Relaxed structures: RbErO2

Films of RbErO2 with (11-20) faces were cut to different thicknesses. Each has the bulk's composition, and bare surfaces. The in-plane lattice was held at the bulk's, and all atoms relaxed.

RbErO2 (R-3m), spin-polarized, relaxed in PBEsol:
{"group": "R-3m", "cell": {"a": 3.442, "c": 19.236}, "sites": [["Er", "3b", 0, 0, 0.5], ["O", "6c", 0, 0, 0.2251], ["Rb", "3a", 0, 0, 0]]}

RbErO2 (R-3m), spin-polarized, relaxed in r2SCAN:
{"group": "R-3m", "cell": {"a": 3.456, "c": 19.471}, "sites": [["Er", "3b", 0, 0, 0.5], ["O", "6c", 0, 0, 0.2249], ["Rb", "3a", 0, 0, 0]]}

The (11-20) surface of RbErO2 (R-3m), 3.4 Å film, spin-polarized, relaxed in PBEsol:
8
Lattice="6.7128 0 0 -1.7652 5.6948 0 0 0 14.7211" pbc="T T F"
Rb -0.883 2.847 6.238
O 1.662 1.326 6.649
O 3.286 4.369 6.649
Er 3.356 0 6.92
Er 2.474 2.847 7.801
O 4.169 1.522 8.072
O 0.779 4.173 8.072
Rb 0 0 8.483

The (11-20) surface of RbErO2 (R-3m), 5.2 Å film, spin-polarized, relaxed in r2SCAN:
12
Lattice="6.7904 0.0154 0 -1.7725 5.7185 0 0 0 16.4422" pbc="T T F"
Rb -0.886 2.859 6.176
O 1.806 1.419 6.594
O 3.212 4.315 6.594
Er 3.395 0.008 6.676
Rb 0 0 8.221
O 4.231 1.285 8.221
Er 2.509 2.867 8.221
O 0.787 4.449 8.221
Er 3.395 0.008 9.766
O 1.806 1.419 9.849
O 3.212 4.315 9.849
Rb -0.886 2.859 10.266

The (11-20) surface of RbErO2 (R-3m), 6.9 Å film, spin-polarized, relaxed in PBEsol:
16
Lattice="6.7128 0 0 -1.7652 5.6948 0 0 0 18.1633" pbc="T T F"
Rb -0.883 2.847 6.146
O 1.725 1.405 6.627
O 3.223 4.29 6.627
Er 3.356 0 6.778
Er 2.474 2.847 8.044
Rb 0 0 8.224
O 4.163 1.313 8.18
O 0.784 4.382 8.18
Rb -0.883 2.847 9.939
O 1.667 1.534 9.983
O 3.281 4.161 9.983
Er 3.356 0 10.119
Er 2.474 2.847 11.385
O 4.105 1.442 11.536
O 0.842 4.253 11.536
Rb 0 0 12.017
